Relaxed structures: WMoN2

A uniaxial stress strained WMoN2 along [010]. Positive strain is tensile. Indices refer to the conventional cell of the ordered crystal (Imm2). On the hexagonal axes of the simpler crystal in which Mo and W aren't told apart, [010] is of the type <0001>. The atoms and the rest of the lattice relaxed, so that the only stress is the imposed one.

WMoN2 (Imm2), unstable to distortion according to a learned potential, relaxed in PBEsol (VASP):
{"group": "Imm2", "cell": {"a": 2.832, "b": 11.382, "c": 4.907}, "sites": [["Mo", "4d", 0, 0.3759, 0.9987], ["N", "2a", 0, 0, 0.6718], ["N", "2b", 0, 0.5, 0.6617], ["N", "4d", 0, 0.2508, 0.3332], ["W", "4d", 0, 0.1258, 0.0014]]}

WMoN2 (Imm2), -1% uniaxial strain along [010], relaxed in PBEsol (VASP):
{"group": "Imm2", "cell": {"a": 2.84, "b": 11.268, "c": 4.921}, "sites": [["Mo", "4d", 0, 0.1241, 0.9983], ["N", "2a", 0, 0, 0.6613], ["N", "2b", 0, 0.5, 0.672], ["N", "4d", 0, 0.2491, 0.3332], ["W", "4d", 0, 0.3742, 0.0018]]}

WMoN2 (Imm2), -0.5% uniaxial strain along [010], relaxed in PBEsol (VASP):
{"group": "Imm2", "cell": {"a": 2.836, "b": 11.325, "c": 4.914}, "sites": [["Mo", "4d", 0, 0.1241, 0.9985], ["N", "2a", 0, 0, 0.6615], ["N", "2b", 0, 0.5, 0.6719], ["N", "4d", 0, 0.2492, 0.3332], ["W", "4d", 0, 0.3742, 0.0016]]}

WMoN2 (Imm2), +0.5% uniaxial strain along [010], relaxed in PBEsol (VASP):
{"group": "Imm2", "cell": {"a": 2.828, "b": 11.439, "c": 4.9}, "sites": [["Mo", "4d", 0, 0.1242, 0.0014], ["N", "2a", 0, 0, 0.3382], ["N", "2b", 0, 0.5, 0.3284], ["N", "4d", 0, 0.2492, 0.6668], ["W", "4d", 0, 0.3742, 0.9985]]}

WMoN2 (Imm2), +1% uniaxial strain along [010], relaxed in PBEsol (VASP):
{"group": "Imm2", "cell": {"a": 2.824, "b": 11.496, "c": 4.893}, "sites": [["Mo", "4d", 0, 0.1242, 0.9986], ["N", "2a", 0, 0, 0.6619], ["N", "2b", 0, 0.5, 0.6715], ["N", "4d", 0, 0.2491, 0.3332], ["W", "4d", 0, 0.3743, 0.0015]]}

WMoN2 (Imm2), +1% uniaxial strain along [010], other dimensions held, relaxed in PBEsol (VASP):
{"group": "Imm2", "cell": {"a": 2.832, "b": 11.496, "c": 4.907}, "sites": [["Mo", "4d", 0, 0.3758, 0.9989], ["N", "2a", 0, 0, 0.6717], ["N", "2b", 0, 0.5, 0.6618], ["N", "4d", 0, 0.2508, 0.3332], ["W", "4d", 0, 0.1258, 0.0012]]}
